Crystal record: Sc2PtPdGa4 (Amm2)

The starting structure is a calculated one from the Open Quantum Materials Database.

How was it computed?
Our DFT code relaxed the cell in r2SCAN, with our DFT code's soft PAW datasets, plane waves to 500 eV, Gaussian smearing of 0.1 eV. A copy was also relaxed with PBEsol (our DFT code) and the machine-learned potential PET-OMAD-S.

Computing times, on virtual CPUs of a shared AMD EPYC server
Method | k-points | One run
r2SCAN (our DFT code) | 6×10×10 | 2.5 min on 1 CPU
r2SCAN (VASP) | 6×10×10 | not given
PBEsol (our DFT code) | 6×10×10 | 94 s on 1 CPU
HSE06 (our DFT code) | 6×10×10 | 1.7 min on 12 CPUs
PET-OMAD-S | n/a | under 1 s on 1 CPU
One run is the wall time to compute the 8-atom cell from scratch, at fixed geometry with those k-points, plus any analysis of its bands, orbitals and charges, which differs between methods.

The density of states is a broadened average over interpolated bands, and can be 20% or more from the value at the Fermi level itself.

What does the calculation predict?
Property | r2SCAN | PBEsol | PET-OMAD-S
Formation energy (eV/atom) | −0.884 | −0.858 | −0.852
Volume per atom (Å³) | 16.81 | 16.51 | 16.51
Bulk modulus (GPa) | n/a | 126 | 117
Density of states at E_F (states/eV per atom) | 0.36 | 0.39 | n/a
Shear modulus (GPa) | n/a | 55 | 50
Debye temperature from elasticity (K) | n/a | 335 | 317
Highest phonon at Γ (cm⁻¹) | n/a | 241 | 235

It has no band gap in r2SCAN. It has none in HSE06 either.

What is known of its stability?
At 0 K, PBEsol finds no imaginary vibration at the zone centre.

Where are the atoms?
The crystal is orthorhombic (Amm2). Its primitive cell in POSCAR format:
Sc2PtPdGa4
1.0
6.4847 0 0
0 2.1193 4.8916
0 -2.1193 4.8916
Sc Ga Pd Pt
2 4 1 1
Direct
0 0.9982 0.9982
0.5 0.1663 0.1663
0.1996 0.7097 0.7097
0.8004 0.7097 0.7097
0.2978 0.4536 0.4536
0.7022 0.4536 0.4536
0 0.2839 0.2839
0.5 0.8797 0.8797